Crystal record: Be2Pb2PAs3 (C2)

Be2Pb2PAs3 was derived from Be2Sn2PAs3 (C2) by replacing Sn by Pb.

Method
HSE06: hybrid DFT (our DFT code), gave the structure
r2SCAN: meta-GGA DFT (our DFT code), relaxed for itself
MACE-MPA-0: machine-learned potential, relaxed for itself
HISS: hybrid DFT (our DFT code), at the HSE06 geometry

Computing times, on virtual CPUs of a shared AMD EPYC server
Method | k-points | One run
HSE06 (our DFT code) | 8×8×8 | 3.4 min on 12 CPUs
HSE06 (VASP) | 3×3×3 | not given
r2SCAN (our DFT code) | 8×8×8 | 2.3 min on 2 CPUs
HISS (our DFT code) | 4×4×4 | 66 s on 2 CPUs
MACE-MPA-0 | n/a | under 1 s on 1 CPU
One run is the wall time to compute the 8-atom cell from scratch, at fixed geometry with those k-points, plus any analysis of its bands, orbitals and charges, which differs between methods. Semilocal runs correct the energies, forces and stresses of HSE06 (VASP) for a coarse k-mesh, and a single run's time leaves them out.

Spin-orbit coupling is left out of the properties listed below, though the crystal holds Pb. The formation energy's elemental references include orthorhombic P. HISS is a doubly range-separated hybrid on PBE, with exact exchange only at middle range.

Structure
The crystal is monoclinic (C2). Its primitive cell in fractional coordinates:
a, b, c = 6.92, 6.92, 5.629 Å; α, β, γ = 113.78°, 113.78°, 48°
Be 0.1216 0.1201 0.3806
Be 0.8799 0.8784 0.6194
P 0.8172 0.1828 0.5
As 0.1928 0.8072 0
As 0.507 0.9924 0.6812
As 0.0076 0.493 0.3188
Pb 0.6379 0.6114 0.8714
Pb 0.3886 0.3621 0.1286

Properties
Band gap (eV): HSE06 gives 0.49, r2SCAN gives 0.11, HISS gives 0.70
Formation energy (eV/atom): HSE06 gives −0.089, r2SCAN gives −0.113, MACE-MPA-0 gives −0.015
Volume per atom (Å³): HSE06 gives 22.48, r2SCAN gives 22.71, MACE-MPA-0 gives 22.88
Bulk modulus (GPa): MACE-MPA-0 gives 68

In HSE06 the gap is indirect; the valence edge is mainly As p.

Stability
At 0 K, MACE-MPA-0 finds no imaginary vibration in a supercell of 64 atoms.